Relaxed structures: Ge3N4

In Ge3N4, one Ge atom in 12 (site 2 of 2) was replaced by Cr, Mn or Cu. All runs used one cell of 28 atoms, in which the atoms and the lattice relaxed.

Cr substituting for Ge (site 2 of 2) in Ge3N4 (P31c), 1 in 12, spin-polarized, relaxed in r2SCAN:
28
Lattice="-0.0052 -0.0009 5.9399 8.2267 -0.008 -0.0072 -4.1202 7.1322 0.0025" pbc="T T T"
Ge -1.668 4.071 0.013
N -0.002 4.757 0.376
N -0.001 0.002 1.211
Ge 1.727 0.619 1.184
Ge 6.832 1.183 1.207
Ge 3.777 5.321 1.208
N 5.217 0.312 1.347
N 1.778 2.453 1.345
N 5.338 4.352 1.351
N 2.613 0.032 2.699
N 6.891 2.242 2.715
N 2.823 4.847 2.714
Ge 4.356 0.582 2.963
Ge 2.433 3.06 2.967
Ge 5.532 3.461 2.963
N 4.1 2.368 3.328
Cr -2.396 6.492 4.141
N -0.002 0.005 4.187
Ge -0.342 1.81 4.19
Ge 2.706 5.935 4.177
N 1.214 2.788 4.317
N -2.323 4.667 4.324
N 1.086 6.802 4.318
N -1.286 2.282 5.7
N 2.778 4.872 5.683
N -1.518 7.09 5.668
Ge 1.417 3.654 5.937
Ge 0.227 6.542 5.936

Cr substituting for Ge (site 2 of 2) in Ge3N4 (P31c), 1 in 12, spin-polarized, relaxed in PBEsol:
28
Lattice="-0.007 -0.0006 5.9482 8.2372 -0.0095 -0.0097 -4.1268 7.1456 0.0042" pbc="T T T"
Ge -1.671 4.088 0.013
N -0.001 4.765 0.392
N 8.232 -0.005 1.199
Ge 1.73 0.615 1.18
Ge 6.838 1.188 1.204
Ge 3.778 5.331 1.207
N 5.224 0.311 1.348
N 1.777 2.452 1.346
N 5.344 4.365 1.352
N 2.613 0.038 2.711
N 6.892 2.245 2.716
N 2.826 4.849 2.716
Ge 4.367 0.586 2.968
Ge 2.434 3.057 2.972
Ge 5.532 3.473 2.967
N 4.104 2.372 3.347
Cr -2.4 6.505 4.142
N 0.01 0 4.189
Ge -0.346 1.811 4.195
Ge 2.711 5.943 4.181
N 1.211 2.791 4.323
N -2.325 4.691 4.328
N 1.092 6.819 4.327
N -1.29 2.293 5.707
N 2.776 4.877 5.688
N -1.529 7.085 5.668
Ge 1.411 3.657 5.945
Ge 0.229 6.549 5.944

Cr substituting for Ge (site 2 of 2) in Ge3N4 (P31c), 1 in 12, spin-polarized, relaxed in HSE06:
28
Lattice="-0.0053 -0.001 5.9337 8.2175 -0.0063 -0.0073 -4.1142 7.1229 0.0024" pbc="T T T"
Ge -1.666 4.07 0.009
N 0 4.751 0.36
N -0.003 0.002 1.213
Ge 1.724 0.616 1.187
Ge 6.823 1.184 1.207
Ge 3.772 5.316 1.208
N 5.21 0.312 1.343
N 1.774 2.449 1.342
N 5.334 4.35 1.347
N 2.608 0.037 2.706
N 6.878 2.236 2.717
N 2.825 4.839 2.715
Ge 4.354 0.584 2.958
Ge 2.43 3.054 2.961
Ge 5.525 3.462 2.957
N 4.097 2.367 3.312
Cr -2.39 6.486 4.141
N 0.002 0.003 4.186
Ge -0.341 1.806 4.187
Ge 2.707 5.928 4.175
N 1.215 2.781 4.311
N -2.324 4.666 4.317
N 1.09 6.799 4.313
N -1.28 2.282 5.697
N 2.771 4.87 5.681
N -1.517 7.072 5.667
Ge 1.415 3.647 5.928
Ge 0.231 6.532 5.926

Cr substituting for Ge (site 2 of 2) in Ge3N4 (P31c), 1 in 12, spin-polarized, relaxed in HISS:
28
Lattice="-0.0047 -0.0014 5.8943 8.165 -0.0053 -0.0065 -4.0871 7.0767 0.0015" pbc="T T T"
Ge -1.656 4.04 0.01
N 0 4.72 0.337
N -0.002 0.002 1.207
Ge 1.711 0.614 1.181
Ge 6.78 1.175 1.202
Ge 3.75 5.282 1.202
N 5.178 0.308 1.336
N 1.761 2.435 1.335
N 5.303 4.324 1.341
N 2.592 0.036 2.686
N 6.838 2.222 2.701
N 2.809 4.811 2.7
Ge 4.324 0.577 2.939
Ge 2.414 3.038 2.942
Ge 5.494 3.438 2.938
N 4.072 2.352 3.269
Ge 2.69 5.891 4.15
Cr -2.374 6.442 4.114
N -0.002 0.005 4.161
Ge -0.336 1.795 4.161
N 1.212 2.76 4.284
N -2.314 4.629 4.291
N 1.083 6.757 4.285
N 2.756 4.841 5.646
N -1.506 7.031 5.634
N -1.271 2.264 5.662
Ge 1.411 3.625 5.889
Ge 0.228 6.493 5.887

Mn substituting for Ge (site 2 of 2) in Ge3N4 (P31c), 1 in 12, spin-polarized, relaxed in r2SCAN:
28
Lattice="0.0276 -0.0164 5.9413 8.2321 -0.0332 0.0381 -4.1449 7.1406 -0.0388" pbc="T T T"
Ge -1.664 4.062 0.004
Ge 0.226 6.515 0.015
N 0.001 4.729 0.384
N -0.002 0.008 1.166
Ge 1.724 0.612 1.203
Ge 6.835 1.162 1.243
Ge 3.771 5.307 1.196
N 1.803 2.443 1.333
N 5.228 0.281 1.407
N 5.331 4.334 1.369
N 2.583 0.045 2.748
N 6.91 2.251 2.731
N 2.821 4.828 2.701
Ge 4.36 0.556 3.019
Ge 2.445 3.046 2.962
Ge 5.538 3.453 2.984
N 4.108 2.353 3.357
N 0.007 0.01 4.096
Mn -2.38 6.476 4.146
Ge -0.333 1.799 4.157
Ge 2.71 5.929 4.155
N 1.228 2.768 4.308
N -2.297 4.668 4.328
N 1.075 6.778 4.321
N -1.283 2.255 5.675
N 2.803 4.859 5.666
N -1.488 7.018 5.701
Ge 1.456 3.625 5.926

Mn substituting for Ge (site 2 of 2) in Ge3N4 (P31c), 1 in 12, spin-polarized, relaxed in PBEsol:
28
Lattice="0.0225 -0.0166 5.951 8.2327 -0.034 0.0312 -4.1458 7.157 -0.0355" pbc="T T T"
Ge -1.667 4.075 0.004
Ge 0.225 6.527 0.011
N -0.001 4.742 0.396
N 8.226 -0.024 1.202
Ge 1.723 0.613 1.2
Ge 6.831 1.167 1.237
Ge 3.77 5.321 1.195
N 1.799 2.448 1.332
N 5.224 0.281 1.403
N 5.329 4.343 1.365
N 6.904 2.254 2.73
N 2.822 4.836 2.704
N 2.575 0.046 2.755
Ge 4.359 0.559 3.02
Ge 2.441 3.049 2.965
Ge 5.53 3.463 2.984
N 4.104 2.357 3.373
N 0.027 0.005 4.108
Mn -2.378 6.484 4.147
Ge -0.335 1.799 4.165
Ge 2.714 5.942 4.16
N 1.222 2.776 4.313
N -2.3 4.69 4.332
N 1.08 6.801 4.33
N -1.286 2.263 5.684
N 2.796 4.869 5.672
N -1.509 7.016 5.7
Ge 1.446 3.633 5.933

Mn substituting for Ge (site 2 of 2) in Ge3N4 (P31c), 1 in 12, spin-polarized, relaxed in HSE06:
28
Lattice="0.0308 -0.0194 5.9326 8.2256 -0.0325 0.0426 -4.1411 7.1322 -0.0446" pbc="T T T"
Ge -1.658 4.063 0.004
Ge 0.23 6.504 0.01
N 0.008 4.721 0.37
N 8.222 -0.025 1.202
Ge 1.721 0.605 1.205
Ge 6.828 1.162 1.245
Ge 3.768 5.301 1.194
N 1.805 2.435 1.327
N 5.221 0.28 1.407
N 5.331 4.336 1.371
N 6.899 2.246 2.734
N 2.823 4.818 2.698
N 2.577 0.06 2.76
Ge 4.359 0.559 3.019
Ge 2.444 3.037 2.954
Ge 5.533 3.452 2.981
N 4.108 2.353 3.344
N 8.233 -0.024 4.119
Ge -0.331 1.795 4.15
Ge 2.711 5.92 4.147
Mn -2.378 6.464 4.137
N 1.231 2.758 4.298
N -2.295 4.665 4.324
N 1.081 6.772 4.312
N -1.274 2.253 5.669
N 2.801 4.852 5.659
N -1.481 6.988 5.696
Ge 1.461 3.613 5.914

Mn substituting for Ge (site 2 of 2) in Ge3N4 (P31c), 1 in 12, spin-polarized, relaxed in HISS:
28
Lattice="0.0317 -0.0195 5.8914 8.174 -0.0309 0.0438 -4.1139 7.0836 -0.0454" pbc="T T T"
Ge -1.648 4.034 0.005
Ge 0.229 6.462 0.01
N 0.009 4.689 0.35
N 8.171 -0.025 1.197
Ge 1.709 0.601 1.199
Ge 6.785 1.153 1.238
Ge 3.746 5.266 1.187
N 1.792 2.418 1.32
N 5.187 0.279 1.399
N 5.301 4.31 1.365
N 2.561 0.059 2.742
N 6.856 2.228 2.719
N 2.807 4.787 2.681
Ge 2.43 3.019 2.933
Ge 4.331 0.554 3
Ge 5.504 3.431 2.963
N 4.085 2.338 3.303
N 8.175 -0.022 4.091
Ge -0.327 1.784 4.121
Ge 2.694 5.879 4.12
Mn -2.365 6.423 4.11
N 1.227 2.737 4.27
N -2.28 4.631 4.295
N 1.076 6.728 4.282
N -1.262 2.237 5.631
N 2.786 4.821 5.622
N -1.468 6.943 5.66
Ge 1.457 3.587 5.874

Cu substituting for Ge (site 2 of 2) in Ge3N4 (P31c), 1 in 12, spin-polarized, relaxed in PBEsol:
28
Lattice="0.0053 -0.0071 5.9252 8.2728 -0.0391 0.0073 -4.1703 7.1896 -0.0121" pbc="T T T"
Ge 1.41 3.685 0
Ge -1.683 4.09 0.022
Ge 0.203 6.581 0.009
N -0.019 4.786 0.387
N 0.012 0.012 1.174
Ge 1.757 0.638 1.174
Ge 6.87 1.161 1.218
Ge 3.798 5.335 1.201
N 1.764 2.478 1.347
N 5.277 0.264 1.378
N 5.352 4.351 1.36
N 2.629 0.02 2.675
N 6.927 2.247 2.709
N 2.843 4.856 2.706
Ge 4.372 0.553 2.972
Ge 2.448 3.064 2.966
Ge 5.546 3.45 2.968
N 4.112 2.352 3.333
N 8.25 -0.017 4.106
Cu -2.437 6.496 4.111
Ge -0.342 1.83 4.167
Ge 2.687 5.97 4.155
N 1.216 2.806 4.307
N -2.371 4.657 4.34
N 1.059 6.826 4.306
N -1.281 2.291 5.687
N 2.784 4.9 5.664
N -1.509 7.144 5.668
